Relaxed structures: Mg3V2O8

In Mg3V2O8, one Mg atom in 6 (site 2 of 2) was replaced by Fe, Te or Pb. All runs used one cell of 26 atoms, in which the atoms and the lattice relaxed.

Mg3V2O8 (Cmce), relaxed in PBEsol (our DFT code):
{"group": "Cmce", "cell": {"a": 6.042, "b": 11.427, "c": 8.301}, "sites": [["Mg", "4a", 0, 0, 0], ["Mg", "8e", 0.25, 0.136, 0.75], ["O", "8f", 0, 0.0028, 0.7542], ["O", "8f", 0, 0.2479, 0.274], ["O", "16g", 0.2283, 0.1175, 0.4989], ["V", "8f", 0, 0.1197, 0.3803]]}

Mg3V2O8 (Cmce), relaxed in LDA (CP2K):
{"group": "Cmce", "cell": {"a": 6.029, "b": 11.327, "c": 8.238}, "sites": [["Mg", "4a", 0, 0, 0], ["Mg", "8e", 0.25, 0.1381, 0.75], ["O", "8f", 0, 0.0054, 0.7543], ["O", "8f", 0, 0.2463, 0.2709], ["O", "16g", 0.2287, 0.1179, 0.4978], ["V", "8f", 0, 0.1186, 0.3794]]}

Fe substituting for Mg (site 2 of 2) in Mg3V2O8 (Cmce), 1 in 6, spin-polarized, relaxed in PBEsol (our DFT code):
26
Lattice="-6.012 0 0.0204 -3.006 5.7211 0.0102 0.0281 0 -8.2968" pbc="T T T"
Mg -5.97 0.016 -8.273
O -4.331 1.348 -8.263
O -7.365 4.365 -8.261
O -4.597 4.385 -8.273
V -5.976 4.339 -7.29
O -5.945 2.863 -6.389
O -5.974 0.035 -6.227
O -3.002 0.035 -6.188
Fe -4.488 1.536 -6.207
Mg -1.482 1.558 -6.218
O -3.031 2.863 -6.025
V -3 4.339 -5.125
O -4.645 1.348 -4.152
Mg -3.006 0.016 -4.142
O -1.383 1.353 -4.141
O -7.623 4.365 -4.133
O -4.379 4.385 -4.141
V -6.013 1.374 -3.136
O -6.001 2.836 -2.251
Mg -4.502 4.175 -2.059
O -6.009 5.694 -2.087
Mg -7.508 4.167 -2.049
O -2.995 5.694 -2.03
O -3.003 2.836 -1.867
V -2.991 1.374 -0.982
O -1.609 1.353 0.003

Fe substituting for Mg (site 2 of 2) in Mg3V2O8 (Cmce), 1 in 6, spin-polarized, relaxed in r2SCAN (our DFT code):
26
Lattice="-6.0152 0 0.0169 -3.0076 5.7366 0.0085 0.0233 0 -8.2993" pbc="T T T"
Mg -5.987 0.011 -8.281
O -7.372 4.387 -8.271
O -4.607 4.388 -8.279
V -5.987 4.352 -7.297
O -5.977 2.885 -6.397
O -5.993 0.026 -6.237
O -2.994 0.026 -6.187
Fe -4.494 1.545 -6.212
Mg -1.486 1.558 -6.22
O -3.011 2.885 -6.027
V -3.001 4.352 -5.126
Mg -3.001 0.011 -4.143
O -4.639 1.348 -4.121
O -1.376 1.35 -4.144
O -7.631 4.387 -4.135
O -4.381 4.388 -4.145
V -6.017 1.382 -3.131
O -6.011 2.848 -2.251
Mg -7.513 4.185 -2.054
Mg -4.506 4.181 -2.062
O -6.006 5.709 -2.094
O -3.005 5.709 -2.031
O -3 2.848 -1.873
V -2.994 1.382 -0.994
O -4.372 1.348 -0.003
O -1.62 1.35 0.003

Te substituting for Mg (site 2 of 2) in Mg3V2O8 (Cmce), 1 in 6, spin-polarized, relaxed in PBEsol (our DFT code):
26
Lattice="-6.1422 0 0.0064 -3.0711 5.8257 0.0032 0.0088 0 -8.3813" pbc="T T T"
O -1.722 1.316 -8.368
V -6.16 4.506 -7.458
O -6.213 2.986 -6.479
O -6.163 0.066 -6.343
Mg -1.529 1.568 -6.284
Te -4.6 1.71 -6.281
O -3.037 0.066 -6.22
O -2.988 2.986 -6.083
V -3.04 4.506 -5.105
O -1.336 1.316 -4.201
O -4.484 4.406 -4.185
O -7.759 4.507 -4.154
Mg -6.07 5.763 -4.161
O -4.706 1.359 -4.056
V -6.159 1.381 -3.1
O -6.173 2.876 -2.261
Mg -7.676 4.248 -2.087
Mg -4.604 4.176 -2.091
O -6.1 5.763 -2.135
O -3.109 5.763 -2.046
O -3.036 2.876 -1.92
V -3.05 1.381 -1.081
O -4.503 1.359 -0.125
O -4.725 4.406 0.004
O -7.592 4.507 -0.021
Mg -3.139 5.763 -0.02

Te substituting for Mg (site 2 of 2) in Mg3V2O8 (Cmce), 1 in 6, spin-polarized, relaxed in r2SCAN (our DFT code):
26
Lattice="-6.1939 0 0.0113 -3.097 5.8279 0.0056 0.0155 0 -8.3218" pbc="T T T"
Mg -3.145 5.705 -8.297
V -6.185 4.489 -7.459
O -6.201 2.925 -6.412
O -0.059 0.08 -6.29
O -3.015 0.08 -6.187
Mg -1.537 1.57 -6.239
Te -4.634 1.69 -6.233
O -3.067 2.925 -6.053
V -3.083 4.489 -5.007
Mg -6.122 5.705 -4.169
O -1.349 1.339 -4.118
O -4.559 4.404 -4.116
O -7.793 4.505 -4.122
O -4.77 1.395 -4.037
V -6.211 1.407 -3.068
O -6.226 2.886 -2.213
Mg -4.642 4.188 -2.072
Mg -7.739 4.264 -2.066
O -6.165 5.803 -2.119
O -3.118 5.803 -2.025
O -3.057 2.886 -1.931
V -3.072 1.407 -1.076
O -4.513 1.395 -0.107
O -1.74 1.339 -0.038
O -4.724 4.404 -0.028
O -7.684 4.505 -0.011

Pb substituting for Mg (site 2 of 2) in Mg3V2O8 (Cmce), 1 in 6, relaxed in PBEsol (our DFT code):
26
Lattice="-6.2505 0 0.0199 -3.1253 5.8849 0.0099 0.0272 0 -8.3701" pbc="T T T"
O -1.768 1.294 -8.353
O -4.857 4.395 -8.343
V -6.288 4.555 -7.413
O -6.519 3.127 -6.531
Mg -1.542 1.55 -6.273
Pb -4.667 1.805 -6.263
O -3.221 5.851 -6.319
O -6.114 5.851 -6.207
O -2.816 3.127 -5.995
V -3.047 4.555 -5.113
O -1.316 1.294 -4.192
O -4.478 4.395 -4.182
Mg -6.112 5.787 -4.159
O -7.906 4.665 -4.119
O -4.813 1.369 -3.853
V -6.279 1.388 -3.037
O -6.326 2.918 -2.24
Mg -4.681 4.148 -2.078
Mg -7.806 4.334 -2.068
O -6.155 5.811 -2.15
O -3.207 5.811 -2.005
O -3.036 2.918 -1.915
V -3.083 1.388 -1.118
O -4.549 1.369 -0.302
O -7.707 4.665 -0.017
Mg -3.25 5.787 0.004

Pb substituting for Mg (site 2 of 2) in Mg3V2O8 (Cmce), 1 in 6, relaxed in r2SCAN (our DFT code):
26
Lattice="-6.258 0 0.0225 -3.129 5.893 0.0112 0.0307 0 -8.3578" pbc="T T T"
O -1.762 1.298 -8.341
O -4.864 4.399 -8.327
V -6.299 4.557 -7.398
O -6.527 3.131 -6.515
Mg -1.541 1.552 -6.263
Pb -4.67 1.814 -6.251
O -3.224 5.855 -6.307
O -6.117 5.855 -6.196
O -2.814 3.131 -5.988
V -3.042 4.557 -5.105
O -1.321 1.298 -4.184
O -4.477 4.399 -4.176
Mg -6.108 5.783 -4.153
O -7.908 4.67 -4.11
O -4.828 1.374 -3.835
V -6.291 1.396 -3.023
O -6.334 2.928 -2.229
Mg -4.686 4.156 -2.073
Mg -7.815 4.344 -2.061
O -6.159 5.82 -2.148
O -3.213 5.82 -1.997
O -3.038 2.928 -1.916
V -3.08 1.396 -1.122
O -4.543 1.374 -0.31
O -7.721 4.67 -0.013
Mg -3.263 5.783 0.007

Pb substituting for Mg (site 2 of 2) in Mg3V2O8 (Cmce), 1 in 6, relaxed in LDA (CP2K):
26
Lattice="-6.2164 0 0.022 -3.1082 5.8201 0.011 0.0301 0 -8.2976" pbc="T T T"
O -4.818 4.338 -8.251
Mg -3.184 5.728 -8.284
V -6.245 4.517 -7.332
O -6.461 3.115 -6.412
O -0.09 0.011 -6.27
O -2.973 0.011 -6.165
Mg -1.531 1.559 -6.218
Pb -4.64 1.81 -6.207
O -2.818 3.115 -6.002
V -3.034 4.517 -5.081
O -4.461 4.338 -4.162
O -1.319 1.284 -4.143
O -7.862 4.591 -4.09
Mg -6.095 5.728 -4.129
O -4.782 1.348 -3.83
V -6.241 1.358 -3.006
O -6.283 2.871 -2.198
Mg -4.655 4.095 -2.058
O -6.126 5.716 -2.128
Mg -7.763 4.263 -2.047
O -3.183 5.716 -1.988
O -3.026 2.871 -1.918
V -3.068 1.358 -1.11
O -4.527 1.348 -0.285
O -1.774 1.284 0.006
O -7.664 4.591 -0.003
